Relaxed structures: YCrF6

Biaxial strain was applied to YCrF6 in the (0001) plane. Positive strain is tensile. Indices refer to the conventional cell of the ordered crystal (R-3). On the cubic axes of the simpler crystal in which Cr and Y aren't told apart, (0001) is of the type {111}. The atoms and the rest of the lattice relaxed, so that the only stress is the imposed one.

YCrF6 (R-3), spin-polarized, relaxed in HSE06:
{"group": "R-3", "cell": {"a": 5.761, "c": 14.113}, "sites": [["Cr", "3b", 0, 0, 0.5], ["F", "18f", 0.0216, 0.5074, 0.2446], ["Y", "3a", 0, 0, 0]]}

YCrF6 (R-3), spin-polarized, relaxed in PBEsol:
{"group": "R-3", "cell": {"a": 5.737, "c": 14.054}, "sites": [["Cr", "3b", 0, 0, 0.5], ["F", "18f", 0.0213, 0.5078, 0.2447], ["Y", "3a", 0, 0, 0]]}

YCrF6 (R-3), spin-polarized, relaxed in r2SCAN+rVV10:
{"group": "R-3", "cell": {"a": 5.75, "c": 14.08}, "sites": [["Cr", "3b", 0, 0, 0.5], ["F", "18f", 0.0216, 0.503, 0.2446], ["Y", "3a", 0, 0, 0]]}

YCrF6 (R-3), spin-polarized, relaxed in PBE0:
{"group": "R-3", "cell": {"a": 5.761, "c": 14.113}, "sites": [["Cr", "3b", 0, 0, 0.5], ["F", "18f", 0.0216, 0.5141, 0.2446], ["Y", "3a", 0, 0, 0]]}

YCrF6 (R-3), -1.5% biaxial strain in the (0001) plane, spin-polarized, relaxed in HSE06 (doubtful: two programs disagree under PBEsol):
{"group": "R-3", "cell": {"a": 5.675, "c": 14.21}, "sites": [["Cr", "3b", 0, 0, 0.5], ["F", "18f", 0.0218, 0.4675, 0.2444], ["Y", "3a", 0, 0, 0]]}

YCrF6 (R-3), -1.5% biaxial strain in the (0001) plane, spin-polarized, relaxed in PBEsol (doubtful: two programs disagree under PBEsol):
{"group": "R-3", "cell": {"a": 5.651, "c": 14.077}, "sites": [["Cr", "3b", 0, 0, 0.5], ["F", "18f", 0.0221, 0.5616, 0.2446], ["Y", "3a", 0, 0, 0]]}

YCrF6 (R-3), -1.5% biaxial strain in the (0001) plane, spin-polarized, relaxed in r2SCAN (doubtful: two programs disagree under PBEsol):
{"group": "R-3", "cell": {"a": 5.674, "c": 14.007}, "sites": [["Cr", "3b", 0, 0, 0.5], ["F", "18f", 0.0234, 0.4513, 0.2449], ["Y", "3a", 0, 0, 0]]}

YCrF6 (R-3), -1.5% biaxial strain in the (0001) plane, spin-polarized, relaxed in r2SCAN+rVV10:
{"group": "R-3", "cell": {"a": 5.66, "c": 13.788}, "sites": [["Cr", "3b", 0, 0, 0.5], ["F", "18f", 0.0248, 0.4399, 0.2453], ["Y", "3a", 0, 0, 0]]}

YCrF6 (R-3), -1.5% biaxial strain in the (0001) plane, spin-polarized, relaxed in PBE0:
{"group": "R-3", "cell": {"a": 5.675, "c": 14.21}, "sites": [["Cr", "3b", 0, 0, 0.5], ["F", "18f", 0.0218, 0.4675, 0.2444], ["Y", "3a", 0, 0, 0]]}

YCrF6 (R-3), -3% biaxial strain in the (0001) plane, spin-polarized, relaxed in HSE06 (doubtful: two programs disagree under PBEsol):
{"group": "R-3", "cell": {"a": 5.588, "c": 14.271}, "sites": [["Cr", "3b", 0, 0, 0.5], ["F", "18f", 0.0223, 0.4464, 0.2443], ["Y", "3a", 0, 0, 0]]}

YCrF6 (R-3), -3% biaxial strain in the (0001) plane, spin-polarized, relaxed in PBEsol (doubtful: two programs disagree under PBEsol):
{"group": "R-3", "cell": {"a": 5.565, "c": 14.136}, "sites": [["Cr", "3b", 0, 0, 0.5], ["F", "18f", 0.0227, 0.4408, 0.2446], ["Y", "3a", 0, 0, 0]]}

YCrF6 (R-3), -3% biaxial strain in the (0001) plane, spin-polarized, relaxed in r2SCAN (doubtful: two programs disagree under PBEsol):
{"group": "R-3", "cell": {"a": 5.588, "c": 14.066}, "sites": [["Cr", "3b", 0, 0, 0.5], ["F", "18f", 0.024, 0.4344, 0.2448], ["Y", "3a", 0, 0, 0]]}

YCrF6 (R-3), -3% biaxial strain in the (0001) plane, spin-polarized, relaxed in r2SCAN+rVV10:
{"group": "R-3", "cell": {"a": 5.573, "c": 13.843}, "sites": [["Cr", "3b", 0, 0, 0.5], ["F", "18f", 0.0255, 0.4249, 0.2452], ["Y", "3a", 0, 0, 0]]}

YCrF6 (R-3), -3% biaxial strain in the (0001) plane, spin-polarized, relaxed in PBE0:
{"group": "R-3", "cell": {"a": 5.588, "c": 14.271}, "sites": [["Cr", "3b", 0, 0, 0.5], ["F", "18f", 0.0223, 0.5759, 0.2443], ["Y", "3a", 0, 0, 0]]}

YCrF6 (R-3), -4.5% biaxial strain in the (0001) plane, spin-polarized, relaxed in HSE06 (doubtful: two programs disagree under PBEsol):
{"group": "R-3", "cell": {"a": 5.502, "c": 14.346}, "sites": [["Cr", "3b", 0, 0, 0.5], ["F", "18f", 0.0228, 0.4307, 0.2442], ["Y", "3a", 0, 0, 0]]}

YCrF6 (R-3), -4.5% biaxial strain in the (0001) plane, spin-polarized, relaxed in PBEsol (doubtful: two programs disagree under PBEsol):
{"group": "R-3", "cell": {"a": 5.479, "c": 14.198}, "sites": [["Cr", "3b", 0, 0, 0.5], ["F", "18f", 0.0233, 0.5979, 0.2445], ["Y", "3a", 0, 0, 0]]}

YCrF6 (R-3), -4.5% biaxial strain in the (0001) plane, spin-polarized, relaxed in r2SCAN (doubtful: two programs disagree under PBEsol):
{"group": "R-3", "cell": {"a": 5.501, "c": 14.14}, "sites": [["Cr", "3b", 0, 0, 0.5], ["F", "18f", 0.0246, 0.4204, 0.2446], ["Y", "3a", 0, 0, 0]]}

YCrF6 (R-3), -4.5% biaxial strain in the (0001) plane, spin-polarized, relaxed in r2SCAN+rVV10:
{"group": "R-3", "cell": {"a": 5.487, "c": 13.923}, "sites": [["Cr", "3b", 0, 0, 0.5], ["F", "18f", 0.026, 0.4124, 0.2451], ["Y", "3a", 0, 0, 0]]}

YCrF6 (R-3), -4.5% biaxial strain in the (0001) plane, spin-polarized, relaxed in PBE0:
{"group": "R-3", "cell": {"a": 5.502, "c": 14.345}, "sites": [["Cr", "3b", 0, 0, 0.5], ["F", "18f", 0.0228, 0.4306, 0.2442], ["Y", "3a", 0, 0, 0]]}

YCrF6 (R-3), -4.5% biaxial strain in the (0001) plane, other dimensions held, spin-polarized, relaxed in HSE06:
{"group": "R-3", "cell": {"a": 5.502, "c": 14.113}, "sites": [["Cr", "3b", 0, 0, 0.5], ["F", "18f", 0.0241, 0.4242, 0.2447], ["Y", "3a", 0, 0, 0]]}

YCrF6 (R-3), -4.5% biaxial strain in the (0001) plane, other dimensions held, spin-polarized, relaxed in PBEsol:
{"group": "R-3", "cell": {"a": 5.479, "c": 14.054}, "sites": [["Cr", "3b", 0, 0, 0.5], ["F", "18f", 0.0242, 0.6028, 0.2448], ["Y", "3a", 0, 0, 0]]}

YCrF6 (R-3), -4.5% biaxial strain in the (0001) plane, other dimensions held, spin-polarized, relaxed in r2SCAN:
{"group": "R-3", "cell": {"a": 5.501, "c": 14.111}, "sites": [["Cr", "3b", 0, 0, 0.5], ["F", "18f", 0.0247, 0.4197, 0.2447], ["Y", "3a", 0, 0, 0]]}

YCrF6 (R-3), -4.5% biaxial strain in the (0001) plane, other dimensions held, spin-polarized, relaxed in r2SCAN+rVV10:
{"group": "R-3", "cell": {"a": 5.487, "c": 14.078}, "sites": [["Cr", "3b", 0, 0, 0.5], ["F", "18f", 0.0251, 0.4161, 0.2448], ["Y", "3a", 0, 0, 0]]}

YCrF6 (R-3), -4.5% biaxial strain in the (0001) plane, other dimensions held, spin-polarized, relaxed in PBE0:
{"group": "R-3", "cell": {"a": 5.502, "c": 14.112}, "sites": [["Cr", "3b", 0, 0, 0.5], ["F", "18f", 0.0241, 0.4242, 0.2446], ["Y", "3a", 0, 0, 0]]}
